Relaxed structures: HgIn

In HgIn, every Hg atom was replaced by Mg, Tl or Pb. Each began in the structure of HgIn, and the atoms and the lattice relaxed within its symmetry.

HgIn (R-3m), relaxed in PBEsol (GPAW):
{"group": "R-3m", "cell": {"a": 3.57, "c": 13.254}, "sites": [["Hg", "3a", 0, 0, 0], ["In", "3b", 0, 0, 0.5]]}

HgIn (R-3m), relaxed in LDA (CP2K):
{"group": "R-3m", "cell": {"a": 3.582, "c": 12.863}, "sites": [["Hg", "3a", 0, 0, 0], ["In", "3b", 0, 0, 0.5]]}

MgIn (R-3m), relaxed in PBEsol (GPAW):
{"group": "R-3m", "cell": {"a": 3.34, "c": 14.157}, "sites": [["In", "3b", 0, 0, 0.5], ["Mg", "3a", 0, 0, 0]]}

MgIn (R-3m), relaxed in LDA (CP2K):
{"group": "R-3m", "cell": {"a": 3.353, "c": 14.008}, "sites": [["In", "3b", 0, 0, 0.5], ["Mg", "3a", 0, 0, 0]]}

TlIn (R-3m), relaxed in PBEsol (GPAW):
{"group": "R-3m", "cell": {"a": 3.356, "c": 16.416}, "sites": [["In", "3b", 0, 0, 0.5], ["Tl", "3a", 0, 0, 0]]}

TlIn (R-3m), relaxed in LDA (CP2K):
{"group": "R-3m", "cell": {"a": 3.351, "c": 16.16}, "sites": [["In", "3b", 0, 0, 0.5], ["Tl", "3a", 0, 0, 0]]}

PbIn (R-3m), relaxed in PBEsol (GPAW):
{"group": "R-3m", "cell": {"a": 3.377, "c": 16.892}, "sites": [["In", "3b", 0, 0, 0.5], ["Pb", "3a", 0, 0, 0]]}

PbIn (R-3m), relaxed in PBE (VASP):
{"group": "R-3m", "cell": {"a": 3.465, "c": 17.274}, "sites": [["In", "3b", 0, 0, 0.5], ["Pb", "3a", 0, 0, 0]]}

PbIn (R-3m), relaxed in LAK (VASP):
{"group": "R-3m", "cell": {"a": 3.566, "c": 17.758}, "sites": [["In", "3b", 0, 0, 0.5], ["Pb", "3a", 0, 0, 0]]}

PbIn (R-3m), relaxed in LDA (CP2K):
{"group": "R-3m", "cell": {"a": 3.336, "c": 16.774}, "sites": [["In", "3b", 0, 0, 0.5], ["Pb", "3a", 0, 0, 0]]}

PbIn (R-3m), held on the lattice of HgIn, relaxed in PBEsol (GPAW):
{"group": "R-3m", "cell": {"a": 3.57, "c": 13.254}, "sites": [["In", "3b", 0, 0, 0.5], ["Pb", "3a", 0, 0, 0]]}

PbIn (R-3m), held on the lattice of HgIn, relaxed in LDA (CP2K):
{"group": "R-3m", "cell": {"a": 3.582, "c": 12.862}, "sites": [["In", "3b", 0, 0, 0.5], ["Pb", "3a", 0, 0, 0]]}
